Relaxed structures: C2H6Cl5SeTa

In C2H6Cl5SeTa, every Cl atom was replaced by Br or I. Each began in the structure of C2H6Cl5SeTa, and the atoms and the lattice relaxed within its symmetry.

C2H6Br5SeTa (Cmc21), relaxed in rVV10:
{"group": "Cmc2_1", "cell": {"a": 8.458, "b": 12.238, "c": 11.355}, "sites": [["Br", "4a", 0, 0.0084, 0.7564], ["Br", "4a", 0, 0.1741, 0.0269], ["Br", "4a", 0, 0.2793, 0.5998], ["Br", "8b", 0.2046, 0.2726, 0.3091], ["C", "8b", 0.1732, 0.4464, 0.9921], ["H", "8b", 0.1582, 0.3829, 0.0592], ["H", "8b", 0.165, 0.4715, 0.5297], ["H", "8b", 0.2156, 0.0641, 0.4445], ["Se", "4a", 0, 0.4329, 0.8754], ["Ta", "4a", 0, 0.2052, 0.8081]]}

C2H6I5SeTa (Cmc21), relaxed in rVV10:
{"group": "Cmc2_1", "cell": {"a": 9.153, "b": 12.903, "c": 12.359}, "sites": [["C", "8b", 0.1599, 0.4458, 0.9844], ["H", "8b", 0.1466, 0.4764, 0.5183], ["H", "8b", 0.1521, 0.386, 0.047], ["H", "8b", 0.2371, 0.0602, 0.4401], ["I", "4a", 0, 0.0031, 0.7706], ["I", "4a", 0, 0.1775, 0.0394], ["I", "4a", 0, 0.283, 0.6098], ["I", "8b", 0.2021, 0.2738, 0.3195], ["Se", "4a", 0, 0.4259, 0.8781], ["Ta", "4a", 0, 0.2062, 0.8195]]}

C2H6Br5SeTa (Cmc21), held on the lattice of C2H6Cl5SeTa, relaxed in r2SCAN+D3(BJ):
{"group": "Cmc2_1", "cell": {"a": 8.037, "b": 11.892, "c": 10.793}, "sites": [["Br", "4a", 0, 0.0096, 0.7502], ["Br", "4a", 0, 0.176, 0.0277], ["Br", "4a", 0, 0.2803, 0.5867], ["Br", "8b", 0.1975, 0.2678, 0.3035], ["C", "8b", 0.1785, 0.4479, 0.9956], ["H", "8b", 0.1598, 0.3831, 0.0653], ["H", "8b", 0.1722, 0.4684, 0.5354], ["H", "8b", 0.2047, 0.0643, 0.4474], ["Se", "4a", 0, 0.4368, 0.8744], ["Ta", "4a", 0, 0.2087, 0.8027]]}

C2H6Br5SeTa (Cmc21), held on the lattice of C2H6Cl5SeTa, relaxed in rVV10:
{"group": "Cmc2_1", "cell": {"a": 8.031, "b": 11.839, "c": 10.716}, "sites": [["Br", "4a", 0, 0.0043, 0.7511], ["Br", "4a", 0, 0.1775, 0.0302], ["Br", "4a", 0, 0.2805, 0.581], ["Br", "8b", 0.1945, 0.2696, 0.3009], ["C", "8b", 0.1814, 0.4501, 0.997], ["H", "8b", 0.1589, 0.3858, 0.0682], ["H", "8b", 0.179, 0.4647, 0.5361], ["H", "8b", 0.2017, 0.0655, 0.4481], ["Se", "4a", 0, 0.441, 0.8724], ["Ta", "4a", 0, 0.2072, 0.8007]]}
